Relaxed structures from a DFT study of Ge (Fd-3m) with Bi on 0.463% of the Ge sites (2.0×10²⁰ cm⁻³); periodic array of neutral dopants, at the undoped r2SCAN lattice

They can include metastable forms, forms that only their symmetry keeps from distorting, and reference structures, such as a clean host or a free molecule. Many lattices were held, and may come from another functional.

A doped cell (1 Bi and 215 Ge atoms), relaxed in r2SCAN on the undoped crystal's lattice:
216
Lattice="17.0294 0 0 0 17.0294 0 0 0 17.0294" pbc="T T T"
Ge 6.386 0.71 0.713
Ge 3.553 3.552 0.714
Ge 9.217 3.551 0.713
Ge 0.714 6.391 0.714
Ge 6.386 6.388 0.712
Ge 12.059 6.393 0.713
Ge 3.55 9.224 0.712
Ge 9.222 9.224 0.712
Ge 14.901 9.224 0.713
Ge 0.713 12.055 0.713
Ge 6.386 12.061 0.712
Ge 12.058 12.057 0.714
Ge 3.555 14.898 0.713
Ge 9.219 14.897 0.714
Ge 0.754 0.723 0.754
Ge 12.018 0.696 0.754
Ge 14.915 3.592 0.754
Ge 14.887 14.856 0.754
Ge 4.97 2.13 2.132
Ge 16.318 2.127 2.144
Ge 2.13 4.968 2.13
Ge 7.802 4.971 2.132
Ge 4.967 7.805 2.13
Ge 10.64 7.808 2.132
Ge 16.321 7.808 2.132
Ge 2.132 10.64 2.132
Ge 7.805 10.643 2.13
Ge 13.481 10.641 2.132
Ge 4.97 13.478 2.132
Ge 10.642 13.48 2.13
Ge 7.802 16.319 2.132
Ge 13.483 16.321 2.144
Ge 10.616 2.136 2.156
Ge 13.475 4.994 2.156
Ge 16.327 13.454 2.156
Ge 2.156 16.313 2.156
Ge 6.386 3.55 3.55
Ge 3.549 6.387 3.549
Ge 9.223 6.387 3.549
Ge 0.712 9.224 3.55
Ge 6.386 9.224 3.549
Ge 12.06 9.224 3.55
Ge 3.549 12.062 3.549
Ge 9.223 12.061 3.549
Ge 6.386 14.899 3.55
Ge 3.563 0.712 3.563
Ge 9.209 0.707 3.563
Ge 14.901 0.71 3.562
Ge 0.714 3.552 3.553
Ge 12.059 3.551 3.555
Ge 14.904 6.402 3.563
Ge 14.898 12.047 3.563
Ge 0.713 14.898 3.555
Ge 12.058 14.897 3.553
Ge 2.132 2.13 4.97
Ge 7.799 2.132 4.973
Ge 13.478 2.132 4.972
Ge 4.967 4.968 4.967
Ge 10.64 4.971 4.97
Ge 16.321 4.97 4.97
Ge 2.13 7.805 4.967
Ge 7.805 7.805 4.967
Ge 13.479 7.812 4.973
Ge 4.967 10.643 4.967
Ge 10.642 10.643 4.967
Ge 16.323 10.637 4.973
Ge 2.132 13.478 4.97
Ge 7.805 13.48 4.967
Ge 13.481 13.479 4.97
Ge 4.973 16.317 4.973
Ge 10.641 16.319 4.97
Ge 16.323 16.317 4.972
Ge 0.713 0.71 6.386
Ge 6.386 0.71 6.386
Ge 12.059 0.71 6.386
Ge 3.55 3.55 6.386
Ge 9.222 3.55 6.386
Ge 14.901 3.551 6.386
Ge 0.712 6.388 6.386
Ge 6.386 6.387 6.386
Ge 12.06 6.388 6.386
Ge 3.549 9.224 6.386
Ge 9.223 9.224 6.386
Ge 14.901 9.224 6.386
Ge 0.712 12.061 6.386
Ge 6.386 12.061 6.386
Ge 12.06 12.061 6.386
Ge 3.55 14.899 6.386
Ge 9.222 14.899 6.386
Ge 14.901 14.898 6.386
Ge 4.973 2.132 7.799
Ge 10.641 2.13 7.802
Ge 16.323 2.132 7.8
Ge 2.132 4.971 7.802
Ge 7.805 4.968 7.805
Ge 13.481 4.97 7.802
Ge 4.967 7.805 7.805
Ge 10.642 7.805 7.805
Ge 16.323 7.812 7.799
Ge 2.13 10.643 7.805
Ge 7.805 10.643 7.805
Ge 13.479 10.637 7.799
Ge 4.967 13.48 7.805
Ge 10.64 13.478 7.802
Ge 16.321 13.479 7.802
Ge 2.132 16.319 7.802
Ge 7.799 16.317 7.799
Ge 13.478 16.317 7.8
Ge 3.563 0.707 9.209
Ge 9.209 0.712 9.209
Ge 14.901 0.71 9.211
Ge 6.386 3.55 9.222
Ge 0.713 3.551 9.217
Ge 12.058 3.552 9.219
Ge 3.549 6.387 9.223
Ge 9.223 6.387 9.223
Ge 14.898 6.402 9.209
Ge 0.712 9.224 9.222
Ge 6.386 9.224 9.223
Ge 12.06 9.224 9.222
Ge 14.904 12.047 9.209
Ge 3.549 12.061 9.223
Ge 9.223 12.062 9.223
Ge 0.714 14.897 9.219
Ge 6.386 14.899 9.222
Ge 12.059 14.898 9.217
Ge 2.156 2.136 10.616
Ge 7.802 2.13 10.641
Ge 13.483 2.127 10.628
Ge 4.97 4.971 10.64
Ge 10.642 4.968 10.642
Ge 16.327 4.994 10.616
Ge 2.132 7.808 10.64
Ge 7.805 7.805 10.642
Ge 13.481 7.808 10.641
Ge 4.967 10.643 10.642
Ge 10.64 10.64 10.64
Ge 16.321 10.641 10.641
Ge 2.13 13.48 10.642
Ge 7.802 13.478 10.64
Ge 13.475 13.454 10.616
Ge 4.97 16.319 10.641
Ge 10.616 16.313 10.616
Ge 16.318 16.321 10.628
Ge 0.754 0.696 12.018
Ge 12.018 0.723 12.018
Ge 14.887 3.592 12.018
Ge 14.915 14.856 12.018
Ge 6.386 0.71 12.059
Ge 3.555 3.551 12.059
Ge 9.219 3.552 12.058
Ge 0.713 6.393 12.059
Ge 6.386 6.388 12.06
Ge 12.058 6.391 12.058
Ge 3.55 9.224 12.06
Ge 9.222 9.224 12.06
Ge 14.901 9.224 12.059
Ge 0.714 12.057 12.058
Ge 6.386 12.061 12.06
Ge 12.059 12.055 12.059
Ge 3.553 14.897 12.058
Ge 9.217 14.898 12.059
Ge 16.459 2.268 13.343
Ge 13.343 16.181 13.343
Ge 4.972 2.132 13.478
Ge 10.628 2.127 13.483
Ge 2.156 4.994 13.475
Ge 7.802 4.97 13.481
Ge 13.483 4.982 13.483
Ge 4.973 7.812 13.479
Ge 10.641 7.808 13.481
Ge 16.323 7.81 13.478
Ge 2.132 10.641 13.481
Ge 7.799 10.637 13.479
Ge 13.478 10.638 13.478
Ge 4.97 13.479 13.481
Ge 10.616 13.454 13.475
Ge 16.318 13.466 13.483
Ge 2.144 16.321 13.483
Ge 7.8 16.317 13.478
Ge 3.562 0.71 14.901
Ge 9.211 0.71 14.901
Bi 14.901 0.71 14.901
Ge 0.754 3.592 14.915
Ge 6.386 3.551 14.901
Ge 12.018 3.592 14.887
Ge 3.563 6.402 14.904
Ge 9.209 6.402 14.898
Ge 14.901 6.4 14.901
Ge 0.713 9.224 14.901
Ge 6.386 9.224 14.901
Ge 12.059 9.224 14.901
Ge 3.563 12.047 14.898
Ge 9.209 12.047 14.904
Ge 14.901 12.049 14.901
Ge 0.754 14.856 14.887
Ge 6.386 14.898 14.901
Ge 12.018 14.856 14.915
Ge 2.144 2.127 16.318
Ge 7.8 2.132 16.323
Ge 4.97 4.97 16.321
Ge 10.616 4.994 16.327
Ge 16.318 4.982 16.318
Ge 2.132 7.808 16.321
Ge 7.799 7.812 16.323
Ge 13.478 7.81 16.323
Ge 4.973 10.637 16.323
Ge 10.641 10.641 16.321
Ge 16.323 10.638 16.323
Ge 2.156 13.454 16.327
Ge 7.802 13.479 16.321
Ge 13.483 13.466 16.318
Ge 4.972 16.317 16.323
Ge 10.628 16.321 16.318
Ge 13.343 2.268 16.459
Ge 16.459 16.181 16.459
